Computed properties of RuNi3Cu2 (P3m1)

The starting structure is that of Ni (Fm-3m), with 1/6 of the Ni replaced by Ru and 1/3 of the Ni replaced by Cu in one ordered arrangement.

We optimised the atoms and lattice with plane-wave PBEsol in VASP, keeping the symmetry. For comparison we relaxed it with the machine-learned potential PET-OMat-S.

Computing times, on virtual CPUs of a shared AMD EPYC server
Method | k-points | One run
PBEsol (VASP) | 18×18×3 | not given
r2SCAN (VASP) | 18×18×3 | not given
PET-OMat-S | n/a | under 1 s on 1 CPU
PBEsol+DMFT (w2dynamics) | 24×24×4 | 20 min on 16 CPUs
One run is the wall time to compute the 6-atom cell from scratch, at fixed geometry with those k-points, plus any analysis of its bands, orbitals and charges, which differs between methods. DMFT's k-points and times are for primitive cells, which can have fewer atoms, and one run covers its bands and all the iterations of its loop.

The anisotropy is the energy with the spins across an axis, as a mean over such directions, less that with them along it. Here that axis is the crystal's main axis of symmetry. It is the spin-orbit part alone, with no dipolar or shape energy, for a perfectly ordered crystal at 0 K, from the magnetic force theorem on a finer k-mesh than the one listed (in the first method, 29×29×5). In tests on 17 metals, PBEsol gave the measured sign for 16, but came within a factor of two for only 10. The spins were started parallel, and another order may lie lower.

The crystal is trigonal (P3m1). Its primitive cell in JSON:
{"lattice_angstrom": [[2.5352, 0.0, 0.0], [-1.2676, 2.1955, 0.0], [0.0, 0.0, 12.2413]], "species": ["Ni", "Ni", "Ni", "Cu", "Cu", "Ru"], "fractional": [[0.0, 0.0, 0.9971], [0.3333, 0.6667, 0.1589], [0.6667, 0.3333, 0.8379], [0.0, 0.0, 0.5061], [0.3333, 0.6667, 0.6738], [0.6667, 0.3333, 0.3262]]}

Method | Formation energy (eV/atom) | Spin moment per atom (μB) | Volume per atom (Å³) | Magnetocrystalline anisotropy (positive for an easy axis), in meV/atom
PBEsol | 0.110 | 0.22 | 11.36 | −0.022
PET-OMat-S | 0.102 | n/a | 11.77 | n/a

It has no band gap in PBEsol, and the states at the Fermi level are mainly Ni d. Dynamical mean-field theory (PBEsol+DMFT in w2dynamics; U = 8.5 eV and J = 0.93 eV on Ni d; U = 4.7 eV and J = 0.62 eV on Ru d) describes the paramagnet at 600 K. Such results depend on U and J. The paramagnet is a Fermi liquid. It has a mass enhancement of 2.0 and no large unscreened d moment.

At 0 K, PET-OMat-S finds no imaginary vibration at the zone centre. In PBEsol it is unstable against its elements.